Crystal record: Ag3CuIn3 (P63/mmc)

The starting structure is a calculated one from the Alexandria database (agm005948051).

Method
We optimised the atoms and lattice with plane-wave r2SCAN in our DFT code, keeping the symmetry. For comparison we relaxed it with PBEsol (our DFT code) and the machine-learned potential PET-OMAD-S.

Computing times, on virtual CPUs of a shared AMD EPYC server
Method | k-points | One run
r2SCAN (our DFT code) | 4×4×7 | 65 s on 1 CPU
r2SCAN (VASP) | 4×4×7 | not given
PBEsol (our DFT code) | 4×4×7 | 46 s on 1 CPU
r2SCAN+D3(BJ)-ATM (our DFT code) | 4×4×7 | 34 s on 1 CPU
HSE06 (our DFT code) | 4×4×7 | 60 s on 8 CPUs
HSEsol (our DFT code) | 4×4×7 | 63 s on 8 CPUs
PET-OMAD-S | n/a | under 1 s on 1 CPU
One run is the wall time to compute the 14-atom cell from scratch, at fixed geometry with those k-points, plus any analysis of its bands, orbitals and charges, which differs between methods.

The density of states is a broadened average over interpolated bands, and can be 20% or more from the value at the Fermi level itself.

Properties
Formation energy (eV/atom): r2SCAN gives 0.028, PBEsol gives 0.023, PET-OMAD-S gives 0.020
Volume per atom (Å³): r2SCAN gives 19.72, PBEsol gives 19.15, PET-OMAD-S gives 19.09
Bulk modulus (GPa): PBEsol gives 60, PET-OMAD-S gives 72
Density of states within 0.4 eV of E_F (states/eV per atom): r2SCAN gives 0.31, PBEsol gives 0.33
Highest phonon at Γ (cm⁻¹): PBEsol gives 182, PET-OMAD-S gives 187

It has no band gap in r2SCAN. It has none in HSE06 or HSEsol either. With 6×6×9 k-points in place of 4×4×7, r2SCAN gives a density of states within 0.4 eV of E_F of 0.35 states/eV per atom.

Stability
At 0 K, PBEsol finds a vibration that is very soft or unstable. In r2SCAN it is unstable against its elements.

Structure
The crystal is hexagonal, P63/mmc (No. 194), with a = 8.414 Å, c = 4.503 Å. Its sites are Cu 2c (1/3, 2/3, 1/4); Ag 6h (0.5552, 0.1104, 1/4); In 6h (0.1486, 0.2971, 1/4).